Relaxed structures: Pr

Films of Pr with (0001) faces were cut to different thicknesses. Each has the bulk's composition, and bare surfaces. The in-plane lattice was held at the bulk's, and all atoms relaxed.

Pr (P63/mmc), spin-polarized, relaxed in PBEsol (VASP):
{"group": "P6_3/mmc", "cell": {"a": 3.106, "c": 5.475}, "sites": [["Pr", "2c", "1/3", "2/3", 0.25]]}

The (0001) surface of Pr (P63/mmc), 5.6 Å film, spin-polarized, relaxed in PBEsol (VASP):
2
Lattice="3.1062 0 0 -1.5531 2.6901 0 0 0 15.7925" pbc="T T F"
Pr 0 1.793 6.57
Pr 1.553 0.897 9.222
